Relaxed structures: Bi2Te2S

In Bi2Te2S, one Bi atom in 12 (3-fold site) was replaced by Sn or Sb. All runs used one cell of 30 atoms, in which the atoms and the lattice relaxed.

Bi2Te2S (P-1), relaxed in PBEsol:
{"group": "P-1", "cell": {"a": 4.309, "b": 6.237, "c": 12.012, "alpha": 102.39, "beta": 90.04, "gamma": 90.04}, "sites": [["Bi", "2i", 0.25, 0.8957, 0.8532], ["Bi", "2i", 0.2509, 0.7199, 0.4099], ["S", "2i", 0.2497, 0.2346, 0.042], ["Te", "2i", 0.2482, 0.1918, 0.3819], ["Te", "2i", 0.2495, 0.3697, 0.7694]]}

Bi2Te2S (P-1), relaxed in r2SCAN:
{"group": "P-1", "cell": {"a": 4.409, "b": 6.327, "c": 12.236, "alpha": 78.06, "beta": 89.98, "gamma": 89.95}, "sites": [["Bi", "2i", 0.2502, 0.9058, 0.1447], ["Bi", "2i", 0.2513, 0.7271, 0.5934], ["S", "2i", 0.2495, 0.2196, 0.9548], ["Te", "2i", 0.2489, 0.3724, 0.2325], ["Te", "2i", 0.249, 0.188, 0.612]]}

Bi2Te2S (P-1), relaxed in HSE06:
{"group": "P-1", "cell": {"a": 4.389, "b": 6.282, "c": 12.192, "alpha": 77.69, "beta": 89.98, "gamma": 89.97}, "sites": [["Bi", "2i", 0.2499, 0.9027, 0.1453], ["Bi", "2i", 0.2502, 0.7229, 0.5932], ["S", "2i", 0.2499, 0.2189, 0.9544], ["Te", "2i", 0.25, 0.1882, 0.6123], ["Te", "2i", 0.25, 0.3729, 0.2333]]}

Sn substituting for Bi (3-fold site) in Bi2Te2S (P-1), 1 in 12, relaxed in PBEsol:
30
Lattice="-6.224 4.2599 -0.0388 -6.2465 -8.5519 -0.0321 3.7472 0.0006 11.7629" pbc="T T T"
S -4.865 -3.293 0.421
S -11.08 -3.179 0.362
S -4.885 1.048 0.458
Sn -5.983 -5.371 1.579
Bi -5.949 -1.125 1.692
Bi -5.898 3.231 1.677
Te -9.057 -5.344 2.626
Te -9.1 -1.069 2.63
Te -2.845 -1.067 2.672
Te -5.949 1.043 4.441
Te -5.973 -7.498 4.5
Te -5.96 -3.208 4.507
Bi -8.993 -3.197 4.742
Bi -2.766 -3.203 4.785
Bi -2.763 1.074 4.795
Bi -5.979 -5.36 6.925
Bi -5.97 -1.092 6.891
Bi 0.26 -1.06 6.918
Te -2.755 -5.335 7.237
Te -2.749 -1.062 7.249
Te -2.741 3.201 7.243
Te -5.855 -3.205 9.038
Te 0.365 -3.195 9.09
Te 0.372 1.044 9.068
Bi -2.799 -7.468 9.997
Bi -2.777 -3.242 10.007
Bi -2.787 1.059 10.016
S -3.913 -5.357 11.249
S -3.845 -1.104 11.264
S 2.389 -1.037 11.303

Sn substituting for Bi (3-fold site) in Bi2Te2S (P-1), 1 in 12, relaxed in r2SCAN (doubtful: this method may have relaxed the cell to another structure than the given one):
30
Lattice="-6.3301 4.445 -0.1323 -6.3508 -8.9205 -0.15 4.0009 0.0221 12.0301" pbc="T T T"
S -11.503 -3.161 0.273
S -5.214 -3.608 0.477
S -5.217 1.122 0.524
Sn -6.509 -5.629 1.339
Bi -6.209 -1.204 1.601
Bi -6.191 3.413 1.591
Te -9.234 -5.544 2.622
Te -9.13 -1.111 2.564
Te -2.81 -1.108 2.728
Te -5.954 -7.811 4.548
Te -5.935 1.112 4.5
Te -5.938 -3.314 4.586
Bi -8.91 -3.295 4.693
Bi -2.571 -3.339 4.799
Bi -2.577 1.112 4.868
Bi -5.998 -5.559 6.959
Bi -5.979 -1.127 6.964
Bi 0.357 -1.106 7.061
Te -2.63 -5.546 7.221
Te -2.617 -1.108 7.224
Te -2.618 3.344 7.232
Te -5.785 -3.335 9.036
Te 0.543 -3.313 9.213
Te 0.526 1.09 9.168
Bi -2.562 -7.735 10.134
Bi -2.499 -3.407 10.157
Bi -2.483 1.14 10.212
S -3.847 -5.588 11.199
S -3.49 -1.172 11.287
S 2.783 -1.015 11.439

Sn substituting for Bi (3-fold site) in Bi2Te2S (P-1), 1 in 12, relaxed in HSE06 (doubtful: this method may have relaxed the cell to another structure than the given one):
30
Lattice="-6.2864 4.4423 -0.1279 -6.2982 -8.9023 -0.1435 3.9636 0.0176 11.9637" pbc="T T T"
S -11.429 -3.138 0.271
S -5.222 -3.607 0.498
S -5.223 1.13 0.541
Sn -6.488 -5.626 1.297
Bi -6.188 -1.187 1.615
Bi -6.16 3.418 1.604
Te -9.14 -5.536 2.634
Te -9.085 -1.104 2.57
Te -2.791 -1.11 2.73
Te -5.902 -7.813 4.533
Te -5.891 1.117 4.474
Te -5.889 -3.293 4.574
Bi -8.858 -3.278 4.68
Bi -2.569 -3.336 4.779
Bi -2.573 1.106 4.852
Bi -5.92 -5.54 6.924
Bi -5.901 -1.121 6.939
Bi 0.385 -1.102 7.026
Te -2.592 -5.543 7.184
Te -2.585 -1.106 7.191
Te -2.585 3.338 7.199
Te -5.723 -3.329 8.98
Te 0.53 1.091 9.104
Te 0.549 -3.306 9.161
Bi -2.56 -7.737 10.064
Bi -2.488 -3.397 10.092
Bi -2.488 1.144 10.159
S -3.831 -5.592 11.1
S -3.455 -1.166 11.225
S 2.758 -1.014 11.384

Sb substituting for Bi (3-fold site) in Bi2Te2S (P-1), 1 in 12, relaxed in PBEsol:
30
Lattice="-6.2382 4.304 0.0134 -6.2354 -8.6041 0.0143 3.6564 -0.0016 11.7084" pbc="T T T"
S -4.869 -3.341 0.497
S -11.101 -3.108 0.503
S -4.95 1.069 0.58
Sb -5.946 -5.38 1.574
Bi -6.001 -1.121 1.769
Bi -5.949 3.276 1.801
Te -9.155 -5.363 2.693
Te -9.154 -1.061 2.706
Te -2.905 -1.083 2.694
Te -6.037 -7.542 4.514
Te -6.035 -3.222 4.531
Te -6.041 1.07 4.478
Bi -9.051 -3.222 4.797
Bi -2.819 -3.223 4.802
Bi -2.815 1.09 4.78
Bi -6.009 -5.387 6.942
Bi -5.999 -1.096 6.929
Bi 0.231 -1.067 6.909
Te -2.784 -5.377 7.246
Te -2.791 3.227 7.248
Te -2.787 -1.06 7.256
Te -5.902 -3.246 9.043
Te 0.329 -3.221 9.032
Te 0.313 1.071 9.043
Bi -2.86 -7.523 9.967
Bi -2.824 -3.242 9.953
Bi -2.859 1.086 10.034
S -3.898 -1.119 11.224
S 2.344 -1.033 11.231
S -3.934 -5.379 11.267

Sb substituting for Bi (3-fold site) in Bi2Te2S (P-1), 1 in 12, relaxed in r2SCAN:
30
Lattice="-6.3484 4.4464 -0.0524 -6.3468 -8.8903 -0.073 3.8588 0.0182 11.9544" pbc="T T T"
S -11.387 -3.127 0.394
S -5.056 -3.579 0.45
S -5.288 1.113 0.675
Sb -6.237 -5.573 1.413
Bi -6.227 -1.22 1.678
Bi -6.155 3.447 1.786
Te -9.388 -5.519 2.677
Te -9.195 -1.078 2.66
Te -2.901 -1.113 2.732
Te -6.114 -7.787 4.594
Te -6.092 -3.311 4.644
Te -6.099 1.144 4.597
Bi -9.064 -3.319 4.73
Bi -2.71 -3.311 4.82
Bi -2.736 1.143 4.8
Bi -6.137 -5.549 7.028
Bi -6.117 -1.128 7.016
Bi 0.218 -1.082 7.063
Te -2.741 -5.542 7.255
Te -2.745 -1.106 7.268
Te -2.754 3.347 7.253
Te -5.89 -3.353 9.09
Te 0.461 -3.301 9.163
Te 0.396 1.124 9.203
Bi -2.644 -7.721 10.124
Bi -2.583 -3.39 10.081
Bi -2.632 1.164 10.236
S -3.858 -5.565 11.345
S -3.601 -1.207 11.27
S 2.726 -0.985 11.388

Sb substituting for Bi (3-fold site) in Bi2Te2S (P-1), 1 in 12, relaxed in HSE06:
30
Lattice="-6.287 4.4 0.011 -6.2823 -8.7932 -0.0002 3.6971 0.0088 11.8867" pbc="T T T"
S -4.996 -3.489 0.499
S -11.272 -3.135 0.502
S -5.212 1.104 0.696
Sb -6.075 -5.515 1.483
Bi -6.136 -1.178 1.761
Bi -6.051 3.391 1.868
Te -9.295 -5.472 2.77
Te -9.18 -1.076 2.768
Te -2.936 -1.108 2.766
Te -6.093 1.131 4.613
Te -6.101 -7.706 4.651
Te -6.091 -3.272 4.691
Bi -9.069 -3.286 4.822
Bi -2.775 -3.286 4.835
Bi -2.797 1.109 4.816
Bi -6.084 -5.481 7.077
Bi -6.071 -1.116 7.068
Bi 0.206 -1.07 7.052
Te -2.765 -5.489 7.28
Te -2.768 -1.095 7.298
Te -2.777 3.302 7.287
Te -5.903 -3.306 9.128
Te 0.378 -3.274 9.137
Te 0.332 1.114 9.157
Bi -2.838 -7.674 10.11
Bi -2.754 -3.341 10.081
Bi -2.819 1.146 10.216
S -3.743 -1.181 11.309
S -3.916 -5.506 11.362
S 2.517 -1.008 11.36

Sb substituting for Bi (3-fold site) in Bi2Te2S (P-1), 1 in 12, relaxed in PBE0+SOC (doubtful: the cells may differ in a second way, such as a distortion that only some of them made, so their differences needn't come from the stated change):
30
Lattice="-6.4446 4.4942 -0.1485 -6.457 -9.0061 -0.2256 4.1337 0.0735 11.9745" pbc="T T T"
S -11.441 -3.073 0.177
S -5.102 -3.781 0.261
S -5.682 1.107 0.695
Sb -6.33 -5.684 1.223
Bi -6.501 -1.304 1.435
Bi -6.4 3.461 1.863
Te -9.562 -5.544 2.511
Te -9.284 -1.045 2.487
Te -2.905 -1.081 2.707
Te -6.183 -7.828 4.351
Te -6.162 1.32 4.427
Bi -9.082 -3.36 4.493
Te -6.149 -3.362 4.47
Bi -2.636 1.274 4.739
Bi -2.614 -3.275 4.821
Bi -6.158 -1.276 6.817
Bi -6.204 -5.64 6.895
Bi 0.257 -1.054 7.013
Te -2.61 -5.593 7.157
Te -2.635 -1.124 7.209
Te -2.655 3.424 7.195
Te -5.682 -3.419 8.843
Te 0.641 -3.276 9.02
Te 0.427 1.201 9.242
Bi -2.236 -3.462 9.937
Bi -2.281 -7.718 10.142
Bi -2.45 1.325 10.186
S -3.3 -1.258 11.005
S -3.699 -5.722 11.253
S 3.098 -0.81 11.431
